Relaxed structures: FeVS2Se2

In FeVS2Se2, every Fe atom was replaced by Mn, Co or Ga. Each began in the structure of FeVS2Se2, and the atoms and the lattice relaxed within its symmetry.

FeVS2Se2 (P-6m2), spin-polarized, relaxed in PBE+D3(BJ):
{"group": "P-6m2", "cell": {"a": 3.216, "c": 11.614}, "sites": [["Fe", "1d", "1/3", "2/3", 0.5], ["S", "2i", "2/3", "1/3", 0.3868], ["Se", "2h", "1/3", "2/3", 0.1388], ["V", "1e", "2/3", "1/3", 0]]}
